In2Ga2AsPSb2 (Pm)

In2Ga2AsPSb2 was derived from Ga2PSb (R3m; itself made from GaP by substitution) by making a 1 + 1 superlattice of Ga and Al (10-10) planes ({211} on the underlying cubic axes), then replacing 50% of the P by As in an ordered pattern, then replacing Al by In.

How was it computed?
The geometry is from PBE (VASP, 520 eV cutoff) under symmetry constraints. Values from the machine-learned potential PET-OMat-S+D3(BJ) and rSCAN (GPAW) follow a separate relaxation.

Computing times, on virtual CPUs of a shared server
Method | k-points | One run
PBE (VASP) | 4×6×4 | not given
rSCAN (GPAW) | 4×6×4 | 3.8 min on 8 CPUs
PET-OMat-S+D3(BJ) | n/a | under 1 s on 1 CPU
One run is the wall time to compute the 8-atom cell from scratch, at fixed geometry with those k-points, plus any analysis of its bands, orbitals and charges, which differs between methods.

The formation energy's elemental references include orthorhombic P.

Where are the atoms?
data_In2Ga2AsPSb2
_symmetry_space_group_name_H-M 'Pm'
_symmetry_Int_Tables_number 6
_cell_length_a 7.534
_cell_length_b 4.344
_cell_length_c 7.546
_cell_angle_alpha 90
_cell_angle_beta 109.82
_cell_angle_gamma 90
loop_
_atom_site_label
_atom_site_fract_x
_atom_site_fract_y
_atom_site_fract_z
As1 0.8842 0 0.6135
P1 0.3669 0.5 0.635
In1 0.9941 0 0.9838
Ga1 0.4906 0.5 0.9773
In2 0.4995 0 0.5187
Ga2 0.0143 0.5 0.5182
Sb1 0.3845 0 0.1176
Sb2 0.8659 0.5 0.1357

What is known of its stability?
At 0 K, PET-OMat-S+D3(BJ) finds no imaginary vibration in a supercell of 16 atoms.

What does the calculation predict?
Method | Formation energy (eV/atom) | Volume per atom (Å³) | Bulk modulus (GPa)
PBE | −0.157 | 29.04 | n/a
PET-OMat-S+D3(BJ) | −0.099 | 27.96 | 52
rSCAN | n/a | 27.92 | n/a

It has no band gap in PBE.